Computed properties of HfZrSi3 (Cc)

The starting structure is that of Zr2Al3 (Fdd2), with half of the Zr replaced by Hf and Al replaced by Si in one ordered arrangement.

How was it computed?
We optimised the atoms and lattice with plane-wave r2SCAN in VASP, keeping the symmetry. For comparison we relaxed it with the machine-learned potential PET-OMat-S.

Computing times, on virtual CPUs of a shared server
Method | k-points | One run
r2SCAN (VASP) | 7×7×7 | not given
r2SCAN (GPAW) | 7×7×7 | 18 min on 8 CPUs
r2SCAN (Quantum ESPRESSO) | 7×7×7 | not given
PET-OMat-S | n/a | under 1 s on 1 CPU
One run is the wall time to compute the 10-atom cell from scratch, at fixed geometry with those k-points, plus any analysis of its bands, orbitals and charges, which differs between methods.

The density of states is a broadened average over interpolated bands, and can be 20% or more from the value at the Fermi level itself. The k-mesh alone can make changes of about 3% in the density of states, so its trend here is hardly resolved.

What does the calculation predict?
Method | Formation energy (eV/atom) | Volume per atom (Å³) | Bulk modulus (GPa) | Density of states at E_F (states/eV per atom)
r2SCAN | −0.563 | 16.23 | n/a | 0.44
PET-OMat-S | −0.574 | 16.54 | 132 | n/a

It has no band gap in r2SCAN, and the states at the Fermi level are mainly Zr d and Hf d.

What is known of its stability?
At 0 K, PET-OMat-S finds no imaginary vibration in a supercell of 80 atoms.

Where are the atoms?
{"space_group": "Cc (No. 9)", "abc_angstrom": [5.496, 13.285, 5.216], "angles": [90, 121.55, 90], "sites": [["Si", "4a", 0.2483, 0.374, 0.0033], ["Si", "4a", 0.3045, 0.2407, 0.3584], ["Si", "4a", 0.4408, 0.0074, 0.641], ["Zr", "4a", 0.4477, 0.5752, 0.139], ["Hf", "4a", 0.3087, 0.1765, 0.8582]]}